Relaxed structures: CaPtZn3

Films of CaPtZn3 with (110) faces were cut to different thicknesses. Each has the bulk's composition, and bare surfaces. Indices refer to the conventional cell of the ordered crystal (Cmcm). On the tetragonal axes of the simpler crystal in which Zn and Pt aren't told apart, (110) is of the type {112}. The in-plane lattice was held at the bulk's, and all atoms relaxed.

CaPtZn3 (Cmcm), relaxed in PBEsol:
{"group": "Cmcm", "cell": {"a": 5.785, "b": 11.047, "c": 5.701}, "sites": [["Ca", "4c", 0, 0.2464, 0.75], ["Pt", "4c", 0, 0.1344, 0.25], ["Zn", "4c", 0, 0.3569, 0.25], ["Zn", "8e", 0.2429, 0.5, 0]]}

The (110) surface of CaPtZn3 (Cmcm), 5.1 Å film, relaxed in r2SCAN:
10
Lattice="5.767 0 0 0 6.2361 0 0 0 16.7479" pbc="T T F"
Pt 4.325 5.013 6.824
Ca 1.442 3.916 7.148
Zn 4.325 2.599 7.215
Zn 0.155 0.658 7.252
Zn 2.728 0.658 7.252
Zn 1.442 0.086 9.533
Zn 3.039 2.027 9.496
Zn 5.612 2.027 9.496
Ca 4.325 5.005 9.6
Pt 1.442 3.907 9.923

The (110) surface of CaPtZn3 (Cmcm), 5.1 Å film, relaxed in PBEsol:
10
Lattice="5.7006 0 0 0 6.2351 0 0 0 16.7479" pbc="T T F"
Pt 4.275 5.007 6.845
Zn 4.275 2.6 7.211
Ca 1.425 3.925 7.156
Zn 0.15 0.659 7.26
Zn 2.7 0.659 7.26
Zn 1.425 0.084 9.537
Zn 3 2.025 9.488
Zn 5.551 2.025 9.488
Ca 4.275 4.994 9.592
Pt 1.425 3.912 9.903

The (110) surface of CaPtZn3 (Cmcm), 10.3 Å film, relaxed in r2SCAN:
20
Lattice="5.767 0 0 0 6.2361 0 0 0 21.873" pbc="T T F"
Pt 4.325 4.939 6.794
Zn 0.106 0.645 7.106
Zn 2.778 0.645 7.106
Ca 1.442 3.824 7.16
Zn 4.325 2.577 7.444
Zn 1.442 6.229 9.192
Zn 2.921 2.04 9.602
Zn 5.73 2.04 9.602
Ca 4.325 5.03 9.618
Pt 1.442 4.017 10.248
Pt 4.325 1.353 11.625
Ca 1.442 0.339 12.256
Zn 0.037 3.329 12.271
Zn 2.846 3.329 12.271
Zn 4.325 5.376 12.681
Zn 1.442 2.792 14.429
Ca 4.325 1.545 14.713
Zn 2.989 4.724 14.767
Zn 5.661 4.724 14.767
Pt 1.442 0.43 15.079

The (110) surface of CaPtZn3 (Cmcm), 10.3 Å film, relaxed in PBEsol:
20
Lattice="5.7006 0 0 0 6.2351 0 0 0 21.873" pbc="T T F"
Pt 4.275 4.984 6.832
Zn 0.104 0.694 7.132
Zn 2.746 0.694 7.132
Ca 1.425 3.872 7.197
Zn 4.275 2.628 7.464
Zn 1.425 0.016 9.211
Zn 2.882 2.07 9.606
Zn 5.669 2.07 9.606
Ca 4.275 5.046 9.627
Pt 1.425 4.046 10.267
Pt 4.275 1.323 11.606
Ca 1.425 0.322 12.246
Zn 0.032 3.299 12.267
Zn 2.819 3.299 12.267
Zn 4.275 5.352 12.662
Zn 1.425 2.74 14.409
Ca 4.275 1.496 14.676
Zn 2.954 4.674 14.741
Zn 5.597 4.674 14.741
Pt 1.425 0.385 15.041

The (110) surface of CaPtZn3 (Cmcm), 15.4 Å film, relaxed in r2SCAN:
30
Lattice="5.767 0 0 0 6.2361 0 0 0 26.9981" pbc="T T F"
Pt 4.325 4.934 6.788
Zn 0.102 0.638 7.092
Zn 2.782 0.638 7.092
Ca 1.442 3.823 7.117
Zn 4.325 2.58 7.444
Zn 1.442 6.198 9.164
Zn 2.918 1.997 9.592
Zn 5.733 1.997 9.592
Ca 4.325 5.02 9.627
Pt 1.442 3.979 10.209
Pt 4.325 1.338 11.616
Ca 1.442 0.249 12.232
Zn 0.011 3.338 12.229
Zn 2.873 3.338 12.229
Zn 4.325 5.379 12.753
Zn 1.442 2.675 14.246
Ca 4.325 1.568 14.766
Zn 2.894 4.716 14.769
Zn 5.756 4.716 14.769
Pt 1.442 0.48 15.382
Pt 4.325 4.075 16.789
Ca 1.442 3.034 17.371
Zn 0.034 6.057 17.406
Zn 2.849 6.057 17.406
Zn 4.325 1.856 17.834
Zn 1.442 5.474 19.554
Zn 2.985 1.18 19.906
Zn 5.665 1.18 19.906
Ca 4.325 4.231 19.881
Pt 1.442 3.119 20.21

The (110) surface of CaPtZn3 (Cmcm), 15.4 Å film, relaxed in PBEsol:
30
Lattice="5.7006 0 0 0 6.2351 0 0 0 26.9981" pbc="T T F"
Pt 4.275 4.99 6.843
Zn 0.099 0.701 7.135
Zn 2.751 0.701 7.135
Ca 1.425 3.885 7.172
Zn 4.275 2.643 7.486
Zn 1.425 0.001 9.202
Zn 2.88 2.041 9.614
Zn 5.671 2.041 9.614
Ca 4.275 5.053 9.658
Pt 1.425 4.023 10.241
Pt 4.275 1.352 11.627
Ca 1.425 0.266 12.247
Zn 0.009 3.352 12.248
Zn 2.841 3.352 12.248
Zn 4.275 5.397 12.747
Zn 1.425 2.656 14.251
Zn 2.859 4.701 14.75
Zn 5.691 4.701 14.75
Ca 4.275 1.552 14.751
Pt 1.425 0.465 15.371
Pt 4.275 4.029 16.757
Ca 1.425 2.999 17.34
Zn 0.03 6.012 17.384
Zn 2.821 6.012 17.384
Zn 4.275 1.817 17.796
Zn 1.425 5.409 19.512
Ca 4.275 4.167 19.826
Zn 2.949 1.117 19.863
Zn 5.602 1.117 19.863
Pt 1.425 3.063 20.155

The (110) surface of CaPtZn3 (Cmcm), 20.5 Å film, relaxed in r2SCAN:
40
Lattice="5.767 0 0 0 6.2361 0 0 0 32.1232" pbc="T T F"
Pt 4.325 4.92 6.777
Zn 0.104 0.628 7.071
Zn 2.779 0.628 7.071
Ca 1.442 3.808 7.107
Zn 4.325 2.562 7.428
Zn 1.442 6.187 9.144
Zn 2.915 1.985 9.577
Zn 5.735 1.985 9.577
Ca 4.325 5.01 9.612
Pt 1.442 3.971 10.199
Pt 4.325 1.317 11.592
Ca 1.442 0.226 12.205
Zn 0.01 3.315 12.217
Zn 2.874 3.315 12.217
Zn 4.325 5.369 12.746
Zn 1.442 2.63 14.224
Zn 2.888 4.666 14.743
Zn 5.763 4.666 14.743
Ca 4.325 1.543 14.77
Pt 1.442 0.434 15.362
Pt 4.325 4.068 16.761
Ca 1.442 2.96 17.353
Zn 0.004 6.072 17.381
Zn 2.879 6.072 17.381
Zn 4.325 1.873 17.9
Zn 1.442 5.369 19.378
Zn 2.893 1.187 19.906
Zn 5.757 1.187 19.906
Ca 4.325 4.276 19.918
Pt 1.442 3.185 20.531
Pt 4.325 0.532 21.925
Zn 0.032 2.518 22.546
Zn 2.852 2.518 22.546
Ca 1.442 5.728 22.511
Zn 4.325 4.552 22.979
Zn 1.442 1.94 24.695
Ca 4.325 0.694 25.016
Zn 2.988 3.874 25.052
Zn 5.663 3.874 25.052
Pt 1.442 5.819 25.346

The (110) surface of CaPtZn3 (Cmcm), 20.5 Å film, relaxed in PBEsol:
40
Lattice="5.7006 0 0 0 6.2351 0 0 0 32.1232" pbc="T T F"
Pt 4.275 5.01 6.863
Zn 0.106 0.723 7.133
Zn 2.744 0.723 7.133
Ca 1.425 3.898 7.18
Zn 4.275 2.658 7.494
Zn 1.425 0.015 9.203
Zn 2.879 2.056 9.624
Zn 5.672 2.056 9.624
Ca 4.275 5.071 9.669
Pt 1.425 4.041 10.25
Pt 4.275 1.352 11.624
Ca 1.425 0.264 12.237
Zn 0.009 3.349 12.254
Zn 2.841 3.349 12.254
Zn 4.275 5.407 12.761
Zn 1.425 2.629 14.247
Zn 2.852 4.673 14.741
Zn 5.699 4.673 14.741
Ca 4.275 1.545 14.78
Pt 1.425 0.44 15.373
Pt 4.275 4.061 16.751
Ca 1.425 2.957 17.343
Zn 0.001 6.063 17.383
Zn 2.849 6.063 17.383
Zn 4.275 1.873 17.876
Zn 1.425 5.329 19.362
Zn 2.86 1.152 19.869
Zn 5.691 1.152 19.869
Ca 4.275 4.237 19.886
Pt 1.425 3.15 20.499
Pt 4.275 0.461 21.873
Zn 0.029 2.445 22.499
Zn 2.822 2.445 22.499
Ca 1.425 5.666 22.454
Zn 4.275 4.487 22.92
Zn 1.425 1.844 24.629
Ca 4.275 0.603 24.944
Zn 2.956 3.778 24.991
Zn 5.594 3.778 24.991
Pt 1.425 5.727 25.26
